Crystal record: La4CuCrO8 (P4/mmm)

The starting structure is that of La3NdCu2O8 (P4mm), with the Cu on one of its sites replaced by Cr, and Nd replaced by La.

Method
VASP relaxed the atoms and the lattice in PBE+U, with PBE PAW potentials (O, Cr_pv, Cu, La), a 520 eV cutoff, Gaussian smearing of 0.05 eV, U = 3.7 eV on Cr d and 4×4×2 k-points along the computed cell's own vectors. r2SCAN was run once at that geometry, with no U, from the same starting spins. Its potential for Cr has the 3p shell in the core. The spins are collinear and spin–orbit coupling is left out, so no moment has an orbital part. An atom's moment is the part within a sphere round it, so the atoms' moments needn't add up to the cell's. In a test, such moments on V to Ni lay typically 0.2 to 0.4 μB from measured ordered moments. In a test, a search of spin orders like the one below ended with antiparallel spins for three in four known antiferromagnets, and with parallel ones for seven in eight ferromagnets.

Computing times, on virtual CPUs of a shared Intel Xeon server
Method | k-points | Work | Runs | Total CPU time
PBE+U (VASP) | 4×4×2 | 1 cell of 28 atoms, relaxed | 9 | 10 h
r2SCAN (VASP) | 4×4×2 | 1 cell of 28 atoms, fixed geometry | 1 | 1.8 h
A total includes any relaxation, mostly from another method's geometry, and further runs for band edges, spin states, other properties or references, whose cells and meshes can differ.

In a metal, r2SCAN tends to overstate moments. The PBE+U formation energy is against the pure elements, each relaxed by the same method but with no U on Cr. It includes the fitted corrections of Wang et al. (2021) that the Materials Project uses: −0.687 eV for each O and −1.999 eV for each Cr. In a test on known compounds, such values lay typically 0.05 eV per atom from measured enthalpies, and over 0.18 in one case of ten. It doesn't show whether the crystal is stable against other compounds.

Results
Net spin moment of the 28-atom cell: PBE+U gives 0.00 μB, r2SCAN gives 0.00 μB
Formation energy: PBE+U gives −3.189 eV/atom
Volume: PBE+U gives 14.79 Å³ per atom

In PBE+U the state given has antiparallel spins that cancel, and no gap or one of under 0.1 eV. Its spins started with sizes of 4 μB on Cr. The cell was doubled to hold this order. The crystal was first relaxed from a start with parallel spins, and two other patterns of signs were then tried at that geometry. The lower lay 44 meV per atom of Cr below the first state, so it was relaxed in its turn and is the one given. The first had parallel spins, with a net moment of 7.70 μB for this cell. An order that wasn't tried may lie lower. The relaxation kept the symmetry of the atoms and their starting spins. Any distortions of under 0.02 Å were then averaged out. The crystal started in the space group P4mm and ended in P4/mmm. That change may belong to this one state at 0 K, and need not be seen in a sample.

Structure
The crystal is tetragonal (P4/mmm). Its 28-atom cell in JSON:
{"lattice_angstrom": [[-4.0527, -4.0527, 0.0], [-4.0527, 4.0527, 0.0], [0.0, 0.0, -12.6111]], "species": ["O", "O", "O", "O", "O", "O", "O", "O", "O", "O", "O", "O", "O", "O", "O", "O", "Cr", "Cr", "Cu", "Cu", "La", "La", "La", "La", "La", "La", "La", "La"], "fractional": [[0.75, 0.75, 0.7493], [0.75, 0.25, 0.2507], [0.75, 0.25, 0.7493], [0.75, 0.75, 0.2507], [0.75, 0.75, 0.0], [0.75, 0.25, 0.5], [0.75, 0.75, 0.5], [0.75, 0.25, 0.0], [0.25, 0.25, 0.7493], [0.25, 0.75, 0.2507], [0.25, 0.75, 0.7493], [0.25, 0.25, 0.2507], [0.25, 0.25, 0.0], [0.25, 0.75, 0.5], [0.25, 0.25, 0.5], [0.25, 0.75, 0.0], [0.0, 0.0, 0.0], [0.5, 0.5, 0.0], [0.5, 0.0, 0.5], [0.0, 0.5, 0.5], [0.0, 0.0, 0.3532], [0.0, 0.0, 0.6468], [0.5, 0.0, 0.1524], [0.5, 0.0, 0.8476], [0.5, 0.5, 0.3532], [0.5, 0.5, 0.6468], [0.0, 0.5, 0.1524], [0.0, 0.5, 0.8476]]}

Spin moments in μB, in the same order of atoms:
PBE+U: 0.00 0.00 0.00 0.00 0.00 0.00 0.00 0.00 0.00 0.00 0.00 0.00 0.00 0.00 0.00 0.00 3.56 −3.56 0.00 0.00 0.00 0.00 0.00 0.00 0.00 0.00 0.00 0.00
r2SCAN: 0.00 0.00 0.00 0.00 0.00 0.00 0.00 0.00 0.00 0.00 0.00 0.00 0.00 0.00 0.00 0.00 3.46 −3.46 0.00 0.00 0.00 0.00 0.00 0.00 0.00 0.00 0.00 0.00